InAl2B2P5 (Imm2)

InAl2B2P5 was built from InAl2B2Sb5 (Imm2; itself made from GaAl4Sb5 by substitution) by replacing Sb by P.

We optimised the atoms and lattice with plane-wave r2SCAN in our DFT code, keeping the symmetry. For comparison we relaxed it with the hybrid HSE06 (our DFT code) and PBEsol (our DFT code).

Computing times, on virtual CPUs of a shared AMD EPYC server
Method | k-points | One run
r2SCAN (our DFT code) | 7×7×7 | 1.9 min on 1 CPU
PBEsol (our DFT code) | 7×7×7 | 56 s on 1 CPU
r2SCAN+D4 (our DFT code) | 7×7×7 | 51 s on 1 CPU
mBEEF (VASP) | 7×7×7 | not given
HSE06 (our DFT code) | 4×4×4 | 91 s on 1 CPU
HSE12 (our DFT code) | 4×4×4 | 2.1 min on 1 CPU
One run is the wall time to compute the 10-atom cell from scratch, at fixed geometry with those k-points, plus any analysis of its bands, orbitals and charges, which differs between methods. Semilocal runs correct the energies, forces and stresses of HSE06 (our DFT code) and HSE12 (our DFT code) for a coarse k-mesh, and a single run's time leaves them out.

The formation energy's elemental references include orthorhombic P. The hardness isn't simulated, but is estimated as 0.151 times the shear modulus, by Teter's empirical rule. In tests on known covalent crystals, that was typically within 20% of the measured hardness, and at times 50% off. It leaves out the hardening of real samples by alloying, dopants and other defects. The HSE06 k-mesh is coarse, which can put its gap about 0.05 eV off.

The crystal is orthorhombic, Imm2 (No. 44), with a = 3.615 Å, b = 18.825 Å, c = 5.114 Å. Its sites are B 4d (0, 0.2112, 0.016); Al 4d (0, 0.3856, 0.003); In 2a (0, 0, 0.006); P 2b (0, 1/2, 0.174), 4d (0, 0.1218, 0.222), 4d (0, 0.2872, 0.294).

At 0 K, r2SCAN finds no imaginary vibration at the zone centre.

Property | r2SCAN | HSE06 | PBEsol
Band gap (eV) | 0.45 | 0.77 | 0.00
Formation energy (eV/atom) | −0.337 | −0.323 | −0.240
Volume per atom (Å³) | 17.40 | 17.26 | 17.12
Bulk modulus (GPa) | n/a | n/a | 97
Vickers hardness estimate (GPa) | n/a | n/a | 8.8
Harmonic-mean electron mass (m_e) | 0.345 | 0.325 | n/a

In r2SCAN the valence edge is mainly P p. The hybrid HSE12 in our DFT code disagrees on the band gap, giving 1.02 eV.